Computed properties of Zr2InN3 (Immm)

Zr2InN3 was derived from ZrN (Fm-3m) by replacing 33.3% of the Zr by In in an ordered pattern.

Method
VASP relaxed the cell in PBE, with PBE PAW potentials (N, Zr_sv, In_d), a 520 eV cutoff, Gaussian smearing of 0.1 eV. A copy was also relaxed with the machine-learned potential MACE-MPA-0.

Computing times, on virtual CPUs of a shared server
Method | k-points | One run
PBE (VASP) | 12×12×12 | 3.7 min on 1 CPU
rSCAN (VASP) | 12×12×12 | 2.8 min on 4 CPUs
MACE-MPA-0 | n/a | under 1 s on 1 CPU
One run is the wall time to compute the 6-atom cell from scratch, at fixed geometry with those k-points, plus any analysis of its bands, orbitals and charges, which differs between methods.

The plasma energy is the unscreened one, from the bands' slopes on the Fermi surface, which was sampled on a fine grid of its own, and not on the k-mesh. It is not the plasmon's energy, which is shifted by transitions between bands. Among metals that have been measured, Drude fits to optical data mostly come within 10% of such values for simple and noble metals. They are up to about 40% lower for transition metals and their compounds, and lower still for strongly correlated ones. The mean over directions is a root mean square. The product ρλ of resistivity and mean free path follows from the Fermi surface alone, which was sampled on a fine grid of its own, and not on the k-mesh. It assumes one mean free path λ for all electrons, and gives neither ρ nor λ by itself. The smaller it is, the less resistivity a thin film's or wire's surfaces add. As a guide to real films it is rough: among metals that have been measured, fits to resistivity against thickness match it for some, and are larger for most, at times tenfold. The mean over directions is a harmonic one.

Structure
The crystal is orthorhombic (Immm). Its primitive cell in extended XYZ format, in Å:
6
Lattice="0 2.3063 2.3063 4.6229 0 0 -2.3115 2.3876 -4.6938" pbc="T T T"
N 0 0 0
N 0 2.346 -2.346
N 2.311 2.348 -0.041
In 2.311 0 0
Zr 2.311 2.357 -2.357
Zr 0 2.337 -0.031

Stability
At 0 K, MACE-MPA-0 finds no imaginary vibration in a supercell of 24 atoms. Its PBE energy of mixing from ZrN and InN in the Fm-3m structure is +169 meV/atom.

Properties
Property | Method and value
Formation energy (eV/atom) | PBE gives −0.905, MACE-MPA-0 gives −0.947
Volume per atom (Å³) | PBE gives 12.58, MACE-MPA-0 gives 12.52
Drude plasma energy (mean over directions), in eV | PBE gives 4.70
Resistivity times mean free path, ρλ (mean over directions), in 10⁻¹⁶ Ω m² | PBE gives 14.4

It has no band gap in PBE, and the states at the Fermi level are mainly Zr d.